Relaxed structures: Fe2AlB2

In Fe2AlB2, every Fe atom was replaced by Ni or Ru. Each began in the structure of Fe2AlB2, and the atoms and the lattice relaxed within its symmetry.

Fe2AlB2 (Cmmm), spin-polarized, relaxed in PBEsol (VASP):
{"group": "Cmmm", "cell": {"a": 2.895, "b": 10.998, "c": 2.795}, "sites": [["Al", "2c", 0, 0.5, 0.5], ["B", "4j", 0, 0.2942, 0.5], ["Fe", "4i", 0, 0.1462, 0]]}

Ru2AlB2 (Cmmm), relaxed in PBEsol (VASP):
{"group": "Cmmm", "cell": {"a": 2.931, "b": 12.726, "c": 2.798}, "sites": [["Al", "2c", 0, 0.5, 0.5], ["B", "4j", 0, 0.2902, 0.5], ["Ru", "4i", 0, 0.142, 0]]}

Ru2AlB2 (Cmmm), held on the lattice of Fe2AlB2, relaxed in PBEsol (VASP):
{"group": "Cmmm", "cell": {"a": 2.894, "b": 10.998, "c": 2.795}, "sites": [["Al", "2c", 0, 0.5, 0.5], ["B", "4j", 0, 0.2924, 0.5], ["Ru", "4i", 0, 0.1337, 0]]}
